Relaxed structures: BeSiN2

In BeSiN2, one Si atom in 8 was replaced by Ge or In. All runs used one cell of 32 atoms, in which the atoms and the lattice relaxed.

Ge substituting for Si in BeSiN2 (Pna21), 1 in 8, relaxed in r2SCAN:
32
Lattice="-4.9912 -0.0007 -4.6926 4.9936 -0.0009 -4.6951 0.0013 -5.7629 -4.6948" pbc="T T T"
N 0.428 -5.031 -12.312
Si -0.431 -3.617 -11.755
N -2.895 -5.072 -9.987
N 2.09 -5.051 -9.99
N -0.438 -3.655 -10.008
Be 0.41 -5.049 -9.395
Be -2.085 -3.62 -9.393
Be 2.928 -3.607 -9.394
Ge 0.431 -2.161 -9.391
N 0.426 -5.017 -7.612
N -2.062 -3.629 -7.61
N 2.914 -3.622 -7.616
N -2.098 -0.697 -7.641
N 0.398 -2.173 -7.546
Be -2.888 -2.163 -7.053
Si -2.923 -5.042 -7.05
Si 2.07 -5.043 -7.048
Si -0.424 -3.612 -7.021
Be 2.086 -2.16 -7.022
Be -0.411 -0.719 -7.022
N -0.384 -3.587 -5.273
N -2.834 -2.151 -5.294
N 4.531 -0.668 -5.296
N 2.079 -2.141 -5.246
N -0.41 -0.737 -5.247
Be 0.411 -5.033 -4.7
Si 0.43 -2.162 -4.688
Si -2.054 -0.715 -4.698
Si 2.906 -0.703 -4.7
N 0.393 -2.183 -2.93
N -2.111 -0.703 -2.947
Be -0.426 -0.709 -2.359

Ge substituting for Si in BeSiN2 (Pna21), 1 in 8, relaxed in PBEsol:
32
Lattice="-4.993 -0.0005 -4.6924 4.9954 -0.001 -4.695 0.0015 -5.7615 -4.6947" pbc="T T T"
N 0.423 -5.036 -12.317
Si -0.433 -3.616 -11.756
N -2.901 -5.065 -9.981
N 2.087 -5.044 -9.985
N -0.443 -3.659 -10.003
Be 0.411 -5.048 -9.393
Be -2.086 -3.618 -9.392
Be 2.929 -3.606 -9.392
Ge 0.433 -2.161 -9.39
N 0.421 -5.022 -7.618
N -2.068 -3.622 -7.616
N 2.909 -3.615 -7.621
N -2.094 -0.702 -7.635
N 0.403 -2.167 -7.539
Be -2.89 -2.162 -7.054
Si -2.926 -5.041 -7.05
Si 2.069 -5.042 -7.048
Si -0.427 -3.611 -7.022
Be 2.088 -2.16 -7.02
Be -0.412 -0.718 -7.021
N -0.389 -3.592 -5.267
N -2.83 -2.157 -5.3
N 2.086 -2.147 -5.251
N -0.405 -0.731 -5.252
N 4.538 -0.662 -5.302
Be 0.412 -5.033 -4.698
Si 0.433 -2.161 -4.689
Si -2.053 -0.714 -4.698
Si 2.909 -0.703 -4.7
N 0.398 -2.177 -2.925
N -2.107 -0.709 -2.941
Be -0.425 -0.709 -2.36

In substituting for Si in BeSiN2 (Pna21), 1 in 8, spin-polarized, relaxed in r2SCAN:
32
Lattice="-5.0447 -0.0176 -4.7418 5.0516 0.0073 -4.7491 -0.0109 -5.7981 -4.7517" pbc="T T T"
N 0.434 -5.081 -12.473
Si -0.468 -3.679 -11.911
N -0.557 -3.83 -10.195
N -2.959 -5.142 -10.117
N 2.078 -5.057 -10.128
Be 0.378 -5.082 -9.499
Be -2.118 -3.681 -9.506
Be 2.979 -3.625 -9.505
In 0.475 -2.2 -9.49
N 0.424 -5.028 -7.705
N -2.071 -3.679 -7.704
N 2.919 -3.641 -7.726
N -2.117 -0.692 -7.742
N 0.395 -2.183 -7.442
Si -2.968 -5.081 -7.149
Si 2.076 -5.067 -7.139
Si -0.437 -3.635 -7.058
Be -2.859 -2.186 -7.141
Be 2.088 -2.171 -7.065
Be -0.398 -0.734 -7.052
N -2.665 -2.171 -5.442
N 4.479 -0.505 -5.441
N -0.388 -3.625 -5.296
N 2.112 -2.15 -5.274
N -0.38 -0.729 -5.267
Si -2.041 -0.727 -4.76
Si 2.905 -0.677 -4.752
Be 0.404 -5.073 -4.746
Si 0.445 -2.18 -4.725
N -2.153 -0.719 -3
N 0.385 -2.211 -2.949
Be -0.462 -0.694 -2.407
